Computed properties of Pd3Co3Si2Ge (Pm)

The starting structure is that of Pd2Si (P-62m), with 1/3 of the Si replaced by Ge and 1/2 of the Pd replaced by Co in one ordered arrangement.

Structure relaxed by PBEsol in the program VASP. Also run on that structure: revTPSS (VASP) and LDA (GPAW). Relaxed separately: the machine-learned potential MACE-MPA-0.

Computing times, on virtual CPUs of a shared server
Method | k-points | One run
PBEsol (VASP) | 6×9×6 | not given
LDA (GPAW) | 6×9×6 | 9 min on 8 CPUs
revTPSS (VASP) | 6×9×6 | not given
MACE-MPA-0 | n/a | under 1 s on 1 CPU
One run is the wall time to compute the 9-atom cell from scratch, at fixed geometry with those k-points, plus any analysis of its bands, orbitals and charges, which differs between methods.

The density of states is a broadened average over interpolated bands, and can be 20% or more from the value at the Fermi level itself. The spins were started parallel, and another order may lie lower.

The crystal is monoclinic, Pm (No. 6), with a = 5.963 Å, b = 3.596 Å, c = 5.989 Å, β = 116.7°. Its sites are Si 1a (0.339, 0, 0.683), 1a (0.693, 0, 0.338); Co 1a (0.996, 0, 0.734), 1a (0.741, 0, 0.994), 1b (0.974, 1/2, 0.407); Ge 1b (0.985, 1/2, 0.998); Pd 1a (0.260, 0, 0.267), 1b (0.605, 1/2, 0.592), 1b (0.406, 1/2, 0.987).

At 0 K, MACE-MPA-0 finds no imaginary vibration in a supercell of 72 atoms.

Formation energy (eV/atom): PBEsol gives −0.424, MACE-MPA-0 gives −0.385
Spin moment per atom (μB): PBEsol gives 0.22, revTPSS gives 0.27, LDA gives 0.16
Volume per atom (Å³): PBEsol gives 12.74, MACE-MPA-0 gives 13.12
Bulk modulus (GPa): MACE-MPA-0 gives 181
Density of states at E_F (states/eV per atom): PBEsol gives 0.80, revTPSS gives 0.66, LDA gives 0.85

It has no band gap in PBEsol, and the states at the Fermi level are mainly Co d.